Orthorhombic Pt3Ag3SnSb from first principles

This crystal was derived from Pt3Zn3SnSb (Pmm2; itself made from Ag3Sn by substitution) by replacing Zn by Ag.

We optimised the atoms and lattice with plane-wave PBE in VASP, keeping the symmetry. For comparison we relaxed it with the machine-learned potential SevenNet-l3i5.

Computing times, on virtual CPUs of a shared server
Method | k-points | One run
PBE (VASP) | 8×6×8 | 3 min on 2 CPUs
SevenNet-l3i5 | n/a | under 1 s on 1 CPU
One run is the wall time to compute the 8-atom cell from scratch, at fixed geometry with those k-points, plus any analysis of its bands, orbitals and charges, which differs between methods.

The density of states is a broadened average over interpolated bands, and can be 20% or more from the value at the Fermi level itself.

The crystal is orthorhombic, Pmm2 (No. 25), with a = 4.736 Å, b = 5.838 Å, c = 5.263 Å. Its sites are Ag 1c (1/2, 0, 0.690), 2g (0, 0.254, 0.844); Sn 1a (0, 0, 0.318); Sb 1d (1/2, 1/2, 0.619); Pt 1b (0, 1/2, 0.341), 2h (1/2, 0.245, 0.172).

Property | PBE | SevenNet-l3i5
Formation energy (eV/atom) | −0.110 | −0.163
Volume per atom (Å³) | 18.19 | 18.54
Density of states at E_F (states/eV per atom) | 0.44 | n/a

It has no band gap in PBE.

At 0 K, SevenNet-l3i5 finds a vibration that is very soft or unstable.